Relaxed structures: Sr4Sb2O

In Sr4Sb2O, every Sr atom was replaced by Ca, Ba or Pb. Each began in the structure of Sr4Sb2O, and the atoms and the lattice relaxed within its symmetry.

Ba4Sb2O (I4/mmm), unstable to distortion according to a learned potential, relaxed in PBE (VASP):
{"group": "I4/mmm", "cell": {"a": 5.329, "c": 18.434}, "sites": [["Ba", "4c", 0, 0.5, 0], ["Ba", "4e", 0, 0, 0.3288], ["O", "2b", 0, 0, 0.5], ["Sb", "4e", 0, 0, 0.1374]]}

Ba4Sb2O (I4/mmm), held on the lattice of Sr4Sb2O, relaxed in PBE (VASP):
{"group": "I4/mmm", "cell": {"a": 5.007, "c": 17.393}, "sites": [["Ba", "4c", 0, 0.5, 0], ["Ba", "4e", 0, 0, 0.329], ["O", "2b", 0, 0, 0.5], ["Sb", "4e", 0, 0, 0.1396]]}
